Relaxed structures: CSe2

Hydrostatic pressure was applied to CSe2. The atoms and the lattice relaxed at each pressure.

CSe2 (P42/mnm), at 1 GPa, relaxed in r2SCAN+D4 (VASP):
{"group": "P4_2/mnm", "cell": {"a": 5.3, "c": 5.829}, "sites": [["C", "2b", 0, 0, 0.5], ["Se", "4g", 0.2255, 0.2255, 0.5]]}

CSe2 (P42/mnm), at 2 GPa, relaxed in HSE06+D3 (VASP):
{"group": "P4_2/mnm", "cell": {"a": 5.206, "c": 5.856}, "sites": [["C", "2b", 0, 0, 0.5], ["Se", "4g", 0.2284, 0.2284, 0.5]]}

CSe2 (P42/mnm), at 2 GPa, relaxed in r2SCAN+D3(BJ) (our DFT code):
{"group": "P4_2/mnm", "cell": {"a": 5.138, "c": 5.736}, "sites": [["C", "2b", 0, 0, 0.5], ["Se", "4g", 0.2319, 0.2319, 0.5]]}

CSe2 (P42/mnm), at 2 GPa, relaxed in LDA (VASP):
{"group": "P4_2/mnm", "cell": {"a": 5.016, "c": 5.421}, "sites": [["C", "2b", 0, 0, 0.5], ["Se", "4g", 0.2383, 0.2383, 0.5]]}

CSe2 (P42/mnm), at 2 GPa, relaxed in r2SCAN+D4 (VASP):
{"group": "P4_2/mnm", "cell": {"a": 5.149, "c": 5.744}, "sites": [["C", "2b", 0, 0, 0.5], ["Se", "4g", 0.2319, 0.2319, 0.5]]}

CSe2 (P42/mnm), at 3 GPa, relaxed in HSE06+D3 (VASP):
{"group": "P4_2/mnm", "cell": {"a": 5.095, "c": 5.725}, "sites": [["C", "2b", 0, 0, 0.5], ["Se", "4g", 0.2331, 0.2331, 0.5]]}

CSe2 (P42/mnm), at 3 GPa, relaxed in rVV10 (our DFT code):
{"group": "P4_2/mnm", "cell": {"a": 5.06, "c": 5.629}, "sites": [["C", "2b", 0, 0, 0.5], ["Se", "4g", 0.2385, 0.2385, 0.5]]}

CSe2 (P42/mnm), at 3 GPa, relaxed in r2SCAN+D3(BJ) (our DFT code):
{"group": "P4_2/mnm", "cell": {"a": 5.043, "c": 5.658}, "sites": [["C", "2b", 0, 0, 0.5], ["Se", "4g", 0.2361, 0.2361, 0.5]]}

CSe2 (P42/mnm), at 3 GPa, relaxed in LDA (VASP):
{"group": "P4_2/mnm", "cell": {"a": 4.932, "c": 5.369}, "sites": [["C", "2b", 0, 0, 0.5], ["Se", "4g", 0.2422, 0.2422, 0.5]]}

CSe2 (P42/mnm), at 3 GPa, relaxed in r2SCAN+D4 (VASP):
{"group": "P4_2/mnm", "cell": {"a": 5.051, "c": 5.665}, "sites": [["C", "2b", 0, 0, 0.5], ["Se", "4g", 0.2362, 0.2362, 0.5]]}
